Relaxed structures: V4Mo4Cr

Films of V4Mo4Cr with (110) faces were cut to different thicknesses. Each has the bulk's composition, and bare surfaces. Indices refer to the conventional cell of the ordered crystal (I4/mmm). The in-plane lattice was held at the bulk's, and all atoms relaxed.

V4Mo4Cr (I4/mmm), relaxed in PBEsol:
{"group": "I4/mmm", "cell": {"a": 9.051, "c": 3.023}, "sites": [["Cr", "2a", 0, 0, 0], ["Mo", "8i", 0, 0.3277, 0], ["V", "8h", 0.1621, 0.1621, 0.5]]}

The (110) surface of V4Mo4Cr (I4/mmm), 6.4 Å film, relaxed in r2SCAN:
9
Lattice="6.6194 -0.0008 0 -0.6998 2.963 0 0 0 17.1947" pbc="T T F"
Mo 4.191 0.99 6.509
Mo 1.728 1.972 6.509
V 0 0 6.658
V 2.072 0.489 8.597
Cr -0.35 1.481 8.597
V 3.848 2.473 8.597
V 0 0 10.537
Mo 4.191 0.99 10.686
Mo 1.728 1.972 10.686

The (110) surface of V4Mo4Cr (I4/mmm), 6.4 Å film, relaxed in PBEsol:
9
Lattice="6.5759 -0.0001 0 -0.6948 2.942 0 0 0 17.1947" pbc="T T F"
Mo 4.167 0.984 6.525
Mo 1.714 1.958 6.525
V 0 0 6.664
V 2.06 0.487 8.597
Cr -0.347 1.471 8.597
V 3.821 2.455 8.597
V 0 0 10.531
Mo 4.167 0.984 10.669
Mo 1.714 1.958 10.669

The (110) surface of V4Mo4Cr (I4/mmm), 12.8 Å film, relaxed in r2SCAN:
18
Lattice="6.6194 -0.0008 0 -0.6998 2.963 0 0 0 23.5948" pbc="T T F"
Mo 4.182 0.988 6.497
Mo 1.737 1.974 6.497
V 0 0 6.642
V 2.051 0.484 8.562
Cr -0.35 1.481 8.571
V 3.869 2.478 8.562
V 0 0 10.67
Mo 4.212 0.995 10.693
Mo 1.708 1.967 10.693
Mo 2.058 0.486 12.902
V -0.35 1.481 12.925
Mo 3.862 2.476 12.902
Cr 0 0 15.024
V 4.218 0.996 15.033
V 1.701 1.966 15.033
V -0.35 1.481 16.953
Mo 2.087 0.493 17.098
Mo 3.832 2.469 17.098

The (110) surface of V4Mo4Cr (I4/mmm), 12.8 Å film, relaxed in PBEsol:
18
Lattice="6.5759 -0.0001 0 -0.6948 2.942 0 0 0 23.5948" pbc="T T F"
Mo 4.161 0.983 6.536
Mo 1.72 1.959 6.536
V 0 0 6.664
V 2.039 0.482 8.583
Cr -0.347 1.471 8.592
V 3.842 2.46 8.583
V 0 0 10.682
Mo 4.185 0.988 10.699
Mo 1.696 1.954 10.699
Mo 2.043 0.482 12.896
V -0.347 1.471 12.912
Mo 3.838 2.459 12.896
Cr 0 0 15.003
V 4.189 0.989 15.012
V 1.692 1.953 15.012
V -0.347 1.471 16.931
Mo 2.068 0.488 17.059
Mo 3.814 2.454 17.059

The (110) surface of V4Mo4Cr (I4/mmm), 19.2 Å film, relaxed in r2SCAN:
27
Lattice="6.6194 -0.0008 0 -0.6998 2.963 0 0 0 29.9948" pbc="T T F"
Mo 4.179 0.987 6.47
Mo 1.741 1.975 6.47
V 0 0 6.619
V 2.054 0.485 8.537
Cr -0.35 1.481 8.542
V 3.866 2.477 8.537
V 0 0 10.639
Mo 4.214 0.995 10.664
Mo 1.706 1.967 10.664
Mo 2.057 0.486 12.879
V -0.35 1.481 12.906
Mo 3.862 2.476 12.879
Cr 0 0 14.997
V 4.245 1.003 14.997
V 1.674 1.96 14.997
Mo 2.057 0.486 17.116
V -0.35 1.481 17.089
Mo 3.862 2.476 17.116
Mo 4.214 0.995 19.331
Mo 1.706 1.967 19.331
V 0 0 19.356
V 2.054 0.485 21.458
Cr -0.35 1.481 21.453
V 3.866 2.477 21.458
V 0 0 23.376
Mo 4.179 0.987 23.525
Mo 1.741 1.975 23.525

The (110) surface of V4Mo4Cr (I4/mmm), 19.2 Å film, relaxed in PBEsol:
27
Lattice="6.5759 -0.0001 0 -0.6948 2.942 0 0 0 29.9948" pbc="T T F"
Mo 4.158 0.982 6.531
Mo 1.723 1.96 6.531
V 0 0 6.661
V 2.041 0.482 8.581
Cr -0.347 1.471 8.585
V 3.84 2.46 8.581
V 0 0 10.674
Mo 4.187 0.989 10.692
Mo 1.694 1.953 10.692
Mo 2.042 0.482 12.894
V -0.347 1.471 12.915
Mo 3.839 2.46 12.894
Cr 0 0 14.997
V 4.211 0.995 14.997
V 1.67 1.947 14.997
Mo 2.042 0.482 17.1
V -0.347 1.471 17.08
Mo 3.839 2.46 17.1
V 0 0 19.321
Mo 4.187 0.989 19.303
Mo 1.694 1.953 19.303
V 2.041 0.482 21.414
Cr -0.347 1.471 21.41
V 3.84 2.46 21.414
V 0 0 23.334
Mo 4.158 0.982 23.464
Mo 1.723 1.96 23.464
